Relaxed structures: ZrNb7N8

Biaxial strain was applied to ZrNb7N8 in the (010) plane. Positive strain is tensile. Indices refer to the conventional cell of the ordered crystal (C2/m). On the cubic axes of the simpler crystal in which Zr and Nb aren't told apart, (010) is of the type {110}. The atoms and the rest of the lattice relaxed, so that the only stress is the imposed one.

ZrNb7N8 (C2/m), -1% biaxial strain in the (010) plane, relaxed in PBE (VASP):
{"group": "C2/m", "cell": {"a": 20.543, "b": 3.143, "c": 5.409, "beta": 96.32}, "sites": [["N", "4i", 0.0604, 0, 0.1941], ["N", "4i", 0.0665, 0.5, 0.6916], ["N", "4i", 0.1816, 0, 0.5737], ["N", "4i", 0.1941, 0.5, 0.0562], ["Nb", "2b", 0, 0.5, 0], ["Nb", "4i", 0.1249, 0, 0.9038], ["Nb", "4i", 0.127, 0.5, 0.3543], ["Nb", "4i", 0.2499, 0.5, 0.7226], ["Zr", "2c", 0, 0, 0.5]]}

ZrNb7N8 (C2/m), +1% biaxial strain in the (010) plane, relaxed in PBE (VASP):
{"group": "C2/m", "cell": {"a": 20.958, "b": 3.09, "c": 5.518, "beta": 96.32}, "sites": [["N", "4i", 0.0606, 0, 0.1983], ["N", "4i", 0.0662, 0.5, 0.6927], ["N", "4i", 0.182, 0, 0.5775], ["N", "4i", 0.1935, 0.5, 0.0549], ["Nb", "2b", 0, 0.5, 0], ["Nb", "4i", 0.1235, 0, 0.9069], ["Nb", "4i", 0.1282, 0.5, 0.3555], ["Nb", "4i", 0.2491, 0, 0.2779], ["Zr", "2c", 0, 0, 0.5]]}

ZrNb7N8 (C2/m), +2% biaxial strain in the (010) plane, relaxed in PBE (VASP):
{"group": "C2/m", "cell": {"a": 21.166, "b": 3.066, "c": 5.572, "beta": 96.32}, "sites": [["N", "4i", 0.061, 0, 0.2007], ["N", "4i", 0.0661, 0.5, 0.6935], ["N", "4i", 0.1826, 0, 0.5798], ["N", "4i", 0.193, 0.5, 0.0544], ["Nb", "2b", 0, 0.5, 0], ["Nb", "4i", 0.1227, 0, 0.9085], ["Nb", "4i", 0.1291, 0.5, 0.3575], ["Nb", "4i", 0.2483, 0, 0.2775], ["Zr", "2c", 0, 0, 0.5]]}

ZrNb7N8 (C2/m), +2% biaxial strain in the (010) plane, other dimensions held, relaxed in PBE (VASP):
{"group": "C2/m", "cell": {"a": 21.166, "b": 3.115, "c": 5.572, "beta": 96.32}, "sites": [["N", "4i", 0.0605, 0, 0.1989], ["N", "4i", 0.0659, 0.5, 0.6939], ["N", "4i", 0.1821, 0, 0.5765], ["N", "4i", 0.1933, 0.5, 0.0561], ["Nb", "2b", 0, 0.5, 0], ["Nb", "4i", 0.1232, 0, 0.9082], ["Nb", "4i", 0.1283, 0.5, 0.3545], ["Nb", "4i", 0.2493, 0, 0.2791], ["Zr", "2c", 0, 0, 0.5]]}
